Relaxed structures: BaSr2MgO

In BaSr2MgO, every Sr atom was replaced by Ca or Pb. Each began in the structure of BaSr2MgO, and the atoms and the lattice relaxed within its symmetry.

BaSr2MgO (P4/mmm), relaxed in PBEsol (our DFT code):
{"group": "P4/mmm", "cell": {"a": 5.129, "c": 5.759}, "sites": [["Ba", "1c", 0.5, 0.5, 0], ["Mg", "1a", 0, 0, 0], ["O", "1d", 0.5, 0.5, 0.5], ["Sr", "2e", 0, 0.5, 0.5]]}

BaSr2MgO (P4/mmm), relaxed in OFR2 (VASP):
{"group": "P4/mmm", "cell": {"a": 5.164, "c": 5.765}, "sites": [["Ba", "1c", 0.5, 0.5, 0], ["Mg", "1a", 0, 0, 0], ["O", "1d", 0.5, 0.5, 0.5], ["Sr", "2e", 0, 0.5, 0.5]]}

BaSr2MgO (P4/mmm), relaxed in WC (SIESTA):
{"group": "P4/mmm", "cell": {"a": 5.091, "c": 5.759}, "sites": [["Ba", "1c", 0.5, 0.5, 0], ["Mg", "1a", 0, 0, 0], ["O", "1d", 0.5, 0.5, 0.5], ["Sr", "2e", 0, 0.5, 0.5]]}

BaCa2MgO (P4/mmm), relaxed in LDA (VASP):
{"group": "P4/mmm", "cell": {"a": 4.776, "c": 5.595}, "sites": [["Ba", "1c", 0.5, 0.5, 0], ["Ca", "2e", 0, 0.5, 0.5], ["Mg", "1a", 0, 0, 0], ["O", "1d", 0.5, 0.5, 0.5]]}

BaCa2MgO (P4/mmm), relaxed in r2SCAN (VASP):
{"group": "P4/mmm", "cell": {"a": 4.92, "c": 5.739}, "sites": [["Ba", "1c", 0.5, 0.5, 0], ["Ca", "2e", 0, 0.5, 0.5], ["Mg", "1a", 0, 0, 0], ["O", "1d", 0.5, 0.5, 0.5]]}

BaCa2MgO (P4/mmm), relaxed in OFR2 (VASP):
{"group": "P4/mmm", "cell": {"a": 4.878, "c": 5.668}, "sites": [["Ba", "1c", 0.5, 0.5, 0], ["Ca", "2e", 0, 0.5, 0.5], ["Mg", "1a", 0, 0, 0], ["O", "1d", 0.5, 0.5, 0.5]]}

BaCa2MgO (P4/mmm), relaxed in HSE06 (our DFT code):
{"group": "P4/mmm", "cell": {"a": 4.918, "c": 5.783}, "sites": [["Ba", "1c", 0.5, 0.5, 0], ["Ca", "2e", 0, 0.5, 0.5], ["Mg", "1a", 0, 0, 0], ["O", "1d", 0.5, 0.5, 0.5]]}

BaCa2MgO (P4/mmm), relaxed in WC (SIESTA):
{"group": "P4/mmm", "cell": {"a": 4.835, "c": 5.671}, "sites": [["Ba", "1c", 0.5, 0.5, 0], ["Ca", "2e", 0, 0.5, 0.5], ["Mg", "1a", 0, 0, 0], ["O", "1d", 0.5, 0.5, 0.5]]}

BaPb2MgO (P4/mmm), unstable to distortion according to a learned potential, relaxed in LDA (VASP):
{"group": "P4/mmm", "cell": {"a": 5.027, "c": 5.057}, "sites": [["Ba", "1c", 0.5, 0.5, 0], ["Mg", "1a", 0, 0, 0], ["O", "1d", 0.5, 0.5, 0.5], ["Pb", "2e", 0, 0.5, 0.5]]}

BaPb2MgO (P4/mmm), unstable to distortion according to a learned potential, relaxed in r2SCAN (VASP):
{"group": "P4/mmm", "cell": {"a": 5.163, "c": 5.131}, "sites": [["Ba", "1c", 0.5, 0.5, 0], ["Mg", "1a", 0, 0, 0], ["O", "1d", 0.5, 0.5, 0.5], ["Pb", "2e", 0, 0.5, 0.5]]}

BaPb2MgO (P4/mmm), unstable to distortion according to a learned potential, relaxed in HSE06 (our DFT code):
{"group": "P4/mmm", "cell": {"a": 5.154, "c": 5.12}, "sites": [["Ba", "1c", 0.5, 0.5, 0], ["Mg", "1a", 0, 0, 0], ["O", "1d", 0.5, 0.5, 0.5], ["Pb", "2e", 0, 0.5, 0.5]]}

BaPb2MgO (P4/mmm), unstable to distortion according to a learned potential, relaxed in WC (SIESTA):
{"group": "P4/mmm", "cell": {"a": 5.117, "c": 5.118}, "sites": [["Ba", "1c", 0.5, 0.5, 0], ["Mg", "1a", 0, 0, 0], ["O", "1d", 0.5, 0.5, 0.5], ["Pb", "2e", 0, 0.5, 0.5]]}

BaCa2MgO (P4/mmm), held on the lattice of BaSr2MgO, relaxed in PBEsol (our DFT code):
{"group": "P4/mmm", "cell": {"a": 5.128, "c": 5.76}, "sites": [["Ba", "1c", 0.5, 0.5, 0], ["Ca", "2e", 0, 0.5, 0.5], ["Mg", "1a", 0, 0, 0], ["O", "1d", 0.5, 0.5, 0.5]]}

BaCa2MgO (P4/mmm), held on the lattice of BaSr2MgO, relaxed in LDA (VASP):
{"group": "P4/mmm", "cell": {"a": 5.07, "c": 5.657}, "sites": [["Ba", "1c", 0.5, 0.5, 0], ["Ca", "2e", 0, 0.5, 0.5], ["Mg", "1a", 0, 0, 0], ["O", "1d", 0.5, 0.5, 0.5]]}

BaCa2MgO (P4/mmm), held on the lattice of BaSr2MgO, relaxed in r2SCAN (VASP):
{"group": "P4/mmm", "cell": {"a": 5.201, "c": 5.842}, "sites": [["Ba", "1c", 0.5, 0.5, 0], ["Ca", "2e", 0, 0.5, 0.5], ["Mg", "1a", 0, 0, 0], ["O", "1d", 0.5, 0.5, 0.5]]}

BaCa2MgO (P4/mmm), held on the lattice of BaSr2MgO, relaxed in OFR2 (VASP):
{"group": "P4/mmm", "cell": {"a": 5.164, "c": 5.765}, "sites": [["Ba", "1c", 0.5, 0.5, 0], ["Ca", "2e", 0, 0.5, 0.5], ["Mg", "1a", 0, 0, 0], ["O", "1d", 0.5, 0.5, 0.5]]}

BaCa2MgO (P4/mmm), held on the lattice of BaSr2MgO, relaxed in HSE06 (our DFT code):
{"group": "P4/mmm", "cell": {"a": 5.187, "c": 5.899}, "sites": [["Ba", "1c", 0.5, 0.5, 0], ["Ca", "2e", 0, 0.5, 0.5], ["Mg", "1a", 0, 0, 0], ["O", "1d", 0.5, 0.5, 0.5]]}

BaCa2MgO (P4/mmm), held on the lattice of BaSr2MgO, relaxed in WC (SIESTA):
{"group": "P4/mmm", "cell": {"a": 5.091, "c": 5.759}, "sites": [["Ba", "1c", 0.5, 0.5, 0], ["Ca", "2e", 0, 0.5, 0.5], ["Mg", "1a", 0, 0, 0], ["O", "1d", 0.5, 0.5, 0.5]]}
